Relaxed structures: BaSnO3

Biaxial strain was applied to BaSnO3 in the (111) plane. Positive strain is tensile. The atoms and the rest of the lattice relaxed, so that the only stress is the imposed one.

BaSnO3 (Pm-3m), -2% biaxial strain in the (111) plane, relaxed in PBEsol (GPAW):
{"group": "R-3m", "cell": {"a": 5.714, "c": 7.236}, "sites": [["Ba", "3a", 0, 0, 0], ["O", "9e", 0, 0.5, 0], ["Sn", "3b", 0, 0, 0.5]]}

BaSnO3 (Pm-3m), -1% biaxial strain in the (111) plane, relaxed in PBEsol (GPAW):
{"group": "R-3m", "cell": {"a": 5.773, "c": 7.187}, "sites": [["Ba", "3a", 0, 0, 0], ["O", "9e", 0, 0.5, 0], ["Sn", "3b", 0, 0, 0.5]]}

BaSnO3 (Pm-3m), +1% biaxial strain in the (111) plane, relaxed in PBEsol (GPAW):
{"group": "R-3m", "cell": {"a": 5.889, "c": 7.099}, "sites": [["Ba", "3a", 0, 0, 0], ["O", "9e", 0, 0.5, 0], ["Sn", "3b", 0, 0, 0.5]]}

BaSnO3 (Pm-3m), +2% biaxial strain in the (111) plane, relaxed in PBEsol (GPAW):
{"group": "R-3m", "cell": {"a": 5.948, "c": 7.059}, "sites": [["Ba", "3a", 0, 0, 0], ["O", "9e", 0, 0.5, 0], ["Sn", "3b", 0, 0, 0.5]]}

BaSnO3 (Pm-3m), +2% biaxial strain in the (111) plane, other dimensions held, relaxed in PBEsol (GPAW):
{"group": "R-3m", "cell": {"a": 5.948, "c": 7.142}, "sites": [["Ba", "3a", 0, 0, 0], ["O", "9e", 0, 0.5, 0], ["Sn", "3b", 0, 0, 0.5]]}
